Y3InAlN5 (R3m)

Y3InAlN5 was built from Sc3InAlN5 (R3m; itself made from ScN by substitution) by replacing Sc by Y.

How was it computed?
Structure relaxed by LDA in the program VASP. Also run on that structure: SCAN (VASP) and PBE (Quantum ESPRESSO). Relaxed separately: the machine-learned potential MACE-MPA-0.

Computing times, on virtual CPUs of a shared server
Method | k-points | One run
LDA (VASP) | 9×9×9 | not given
PBE (Quantum ESPRESSO) | 9×9×9 | 8.7 min on 6 CPUs
SCAN (VASP) | 9×9×9 | not given
MACE-MPA-0 | n/a | under 1 s on 1 CPU
One run is the wall time to compute the 10-atom cell from scratch, at fixed geometry with those k-points, plus any analysis of its bands, orbitals and charges, which differs between methods.

In LDA, the valence edge lies off the points of symmetry and was only roughly located, which at times puts the hole mass 10% or more off.

Where are the atoms?
The crystal is trigonal (R3m). Its primitive cell in POSCAR format:
Y3InAlN5
1.0
-3.312 0 0
1.656 -2.8682 0
1.656 0.9561 13.135
N Al Y In
5 1 3 1
Direct
0.5905 0.2952 0.8857
0.8126 0.9063 0.7189
0.0039 0.502 0.5059
0.1969 0.0985 0.2954
0.3959 0.698 0.0939
0.2015 0.6007 0.8022
0.9942 0.9971 0.9913
0.4093 0.2047 0.614
0.5986 0.7993 0.3978
0.7966 0.3983 0.1949

Y has 6 N at 2.34 to 2.38 Å; Al has 6 N at 2.20 Å; In has 6 N at 2.32 to 2.33 Å.

What does the calculation predict?
Property | LDA | MACE-MPA-0 | SCAN | PBE
Band gap (eV) | 0.90 | n/a | 1.42 | 1.01
Formation energy (eV/atom) | −1.471 | −1.121 | n/a | n/a
Volume per atom (Å³) | 12.48 | 13.12 | n/a | n/a
Bulk modulus (GPa) | n/a | 167 | n/a | n/a
Harmonic-mean electron mass (m_e) | 0.385 | n/a | 0.416 | 0.398
Harmonic-mean hole mass (m_e) | 0.64 | n/a | 0.67 | 0.65

In LDA the gap is indirect; the valence edge is mainly N p; the conduction edge is mainly Y d.

What is known of its stability?
At 0 K, MACE-MPA-0 finds it unstable, with imaginary vibration in a supercell of 40 atoms (down to 90i cm⁻¹).